Computed properties of CdSnP2 (R3m)

The starting structure is that of InP (F-43m), with In replaced by equal parts of Cd and Sn in one ordered arrangement.

The geometry is from PBE (VASP, 450 eV cutoff) under symmetry constraints. Values from the machine-learned potential MACE-MPA-0 follow a separate relaxation.

Computing times, on virtual CPUs of a shared server
Method | k-points | One run
PBE (VASP) | 10×10×10 | 1.8 min on 1 CPU
MACE-MPA-0 | n/a | under 1 s on 1 CPU
One run is the wall time to compute the 4-atom cell from scratch, at fixed geometry with those k-points, plus any analysis of its bands, orbitals and charges, which differs between methods.

The density of states is a broadened average over interpolated bands, and can be 20% or more from the value at the Fermi level itself. The formation energy's elemental references include orthorhombic P.

Trigonal, R3m (No. 160, hexagonal axes), with a = 4.228 Å, c = 20.554 Å
P 3a (0, 0, 0.1275), 3a (0, 0, 0.6231)
Cd 3a (0, 0, 0.4921)
Sn 3a (0, 0, 0.0073)

At 0 K, MACE-MPA-0 finds no imaginary vibration in a supercell of 16 atoms.

Property | Method and value
Formation energy (eV/atom) | PBE gives −0.039, MACE-MPA-0 gives −0.050
Volume per atom (Å³) | PBE gives 26.51, MACE-MPA-0 gives 26.50
Bulk modulus (GPa) | MACE-MPA-0 gives 53
Density of states at E_F (states/eV per atom) | PBE gives 0.14

It has no band gap in PBE.